Tetragonal Y2PO2 from first principles

This crystal was derived from Y2BiO2 (I4/mmm) by replacing Bi by P.

Our DFT code relaxed the cell in r2SCAN, with our DFT code's soft PAW datasets, plane waves to 500 eV, Gaussian smearing of 0.1 eV. A copy was also relaxed with the hybrid HSE06 (our DFT code), PBEsol (our DFT code) and the machine-learned potential SevenNet-l3i5.

Computing times, on virtual CPUs of a shared Intel Xeon server
Method | k-points | One run
r2SCAN (our DFT code) | 10×10×10 | 50 s on 1 CPU
r2SCAN (VASP) | 10×10×10 | not given
PBEsol (our DFT code) | 10×10×10 | 34 s on 1 CPU
MS1 (VASP) | 10×10×10 | not given
r2SCAN+rVV10 (our DFT code) | 10×10×10 | 41 s on 1 CPU
HSE06 (our DFT code) | 8×8×8 | 45 s on 4 CPUs
SevenNet-l3i5 | n/a | under 1 s on 1 CPU
One run is the wall time to compute the 5-atom cell from scratch, at fixed geometry with those k-points, plus any analysis of its bands, orbitals and charges, which differs between methods.

The formation energy's elemental references include orthorhombic P. HSE06 tends to make a metal's bands too wide and its moments too large, so a GGA is often nearer to measurement. The density of states is a broadened average over interpolated bands, and can be 20% or more from the value at the Fermi level itself.

The crystal is tetragonal (I4/mmm). Its primitive cell in JSON:
{"lattice_angstrom": [[0.0, -3.7467, 0.0], [-3.7467, 0.0, 0.0], [1.8734, -1.8734, -6.2851]], "species": ["O", "O", "Y", "Y", "P"], "fractional": [[0.75, 0.75, 0.5], [0.25, 0.25, 0.5], [0.3416, 0.6584, 0.3167], [0.6584, 0.3416, 0.6833], [0.0, 0.0, 0.0]]}

At 0 K, PBEsol finds no imaginary vibration at the zone centre.

Formation energy (eV/atom): r2SCAN gives −2.879, HSE06 gives −2.740, PBEsol gives −2.686
Volume per atom (Å³): r2SCAN gives 17.65, HSE06 gives 17.60, PBEsol gives 17.14, SevenNet-l3i5 gives 17.55
Bulk modulus (GPa): HSE06 gives 84, PBEsol gives 84, SevenNet-l3i5 gives 69
Density of states at E_F (states/eV per atom): r2SCAN gives 0.18, HSE06 gives 0.15, PBEsol gives 0.19
Shear modulus (GPa): PBEsol gives 27, SevenNet-l3i5 gives 29
Highest phonon at Γ (cm⁻¹): HSE06 gives 582, PBEsol gives 577, SevenNet-l3i5 gives 572

It has no band gap in r2SCAN, and the states at the Fermi level are mainly P p. It has none in HSE06 either.